Relaxed structures: Si5C2Ge3

In Si5C2Ge3, one Ge atom in 9 (site 1 of 2) was replaced by P, Sn or Bi. All runs used one cell of 30 atoms, in which the atoms and the lattice relaxed.

P substituting for Ge (site 1 of 2) in Si5C2Ge3 (C2), 1 in 9, relaxed in PBE (GPAW):
30
Lattice="5.5754 -0.0135 5.7019 -5.7097 0.0172 5.836 5.6633 -7.7193 -0.0695" pbc="T T T"
Si 4.471 -4.141 2.052
Si 2.822 -5.603 2.914
Si 2.747 -0.46 2.869
Si 6.782 -6.714 3.629
Si 1.152 -4.148 3.677
Si 5.1 -3.068 4.027
Si -0.633 -0.479 4.098
P 3.224 -6.967 4.792
Ge 3.211 -1.838 4.795
C 7.328 -5.718 5.164
C 1.653 -3.124 5.201
C -3.858 -0.467 5.258
Ge -0.036 -7.255 5.743
Ge 5.576 -4.756 5.68
Ge -0.074 -2.145 5.785
C 3.804 -5.807 6.16
C -1.791 -3.141 6.343
C 3.862 -0.576 6.261
Ge 7.984 -6.99 6.631
Ge 2.293 -4.412 6.655
Ge -3.316 -1.814 6.745
Si 6.085 -3.107 7.385
Si 0.449 -5.656 7.469
Si 0.446 -0.521 7.473
Si 4.352 -6.758 7.76
Si 4.372 -1.575 7.802
Si 2.736 -3.024 8.606
Si 1.13 -1.543 9.447
Si 4.988 -5.664 9.732
Ge 3.148 -4.399 10.559

Sn substituting for Ge (site 1 of 2) in Si5C2Ge3 (C2), 1 in 9, relaxed in PBE (GPAW):
30
Lattice="5.6888 0.0133 5.7692 -5.7647 -0.0123 5.845 5.7094 -7.7741 -0.0387" pbc="T T T"
Si 4.502 -4.173 2.027
Si 2.791 -5.552 2.776
Si 2.876 -0.413 2.872
Si 6.917 -6.761 3.646
Si 1.151 -4.178 3.73
Si 5.123 -3.139 4.045
Si -0.46 -0.59 4.038
Sn 3.259 -7.032 4.818
Ge 3.27 -1.835 4.829
C 7.428 -5.748 5.193
C 1.72 -3.167 5.263
C -4.122 -0.667 5.318
Ge -0.084 -7.381 5.832
Ge 5.707 -4.728 5.784
Ge -0.029 -2.166 5.806
C -1.792 -3.154 6.345
C 3.914 -0.566 6.326
C 3.976 -5.671 6.414
Ge 8.061 -7.024 6.677
Ge 2.372 -4.41 6.77
Ge -3.372 -1.868 6.801
Si 0.487 -5.715 7.507
Si 6.214 -3.113 7.501
Si 0.49 -0.523 7.522
Si 4.462 -1.604 7.845
Si 4.492 -6.749 7.9
Si 2.79 -3.01 8.711
Si 1.086 -1.627 9.52
Si 5.124 -5.713 9.903
Ge 3.238 -4.431 10.64

Bi substituting for Ge (site 1 of 2) in Si5C2Ge3 (C2), 1 in 9, relaxed in PBE (GPAW):
30
Lattice="5.6832 0.0511 5.7811 -5.7699 -0.0646 5.8678 5.648 -7.7912 -0.0348" pbc="T T T"
Si 0.518 -3.141 1.781
Si 4.486 -4.176 1.98
Si 2.749 -5.511 2.686
Si 2.886 -0.373 2.864
Si 6.865 -6.735 3.647
Si 1.117 -4.219 3.773
Si 5.067 -3.169 4.027
Si -0.419 -0.594 4.006
Ge 3.241 -1.831 4.826
Bi 3.132 -7.037 4.857
C 7.388 -5.739 5.206
C 1.695 -3.177 5.284
C -4.269 -0.883 5.371
Ge 5.705 -4.687 5.817
Ge -0.061 -2.166 5.813
Ge -0.181 -7.497 5.878
C -1.81 -3.182 6.348
C 3.881 -0.564 6.341
C 4.013 -5.59 6.515
Ge 7.98 -7.04 6.691
Ge 2.346 -4.404 6.81
Ge -3.393 -1.936 6.854
Si 0.467 -5.774 7.503
Si 0.472 -0.535 7.55
Si 4.424 -1.593 7.866
Si 4.458 -6.744 7.958
Si 2.768 -3.024 8.75
Si 1.013 -1.707 9.535
Si 5.105 -5.748 9.972
Ge 3.209 -4.459 10.676
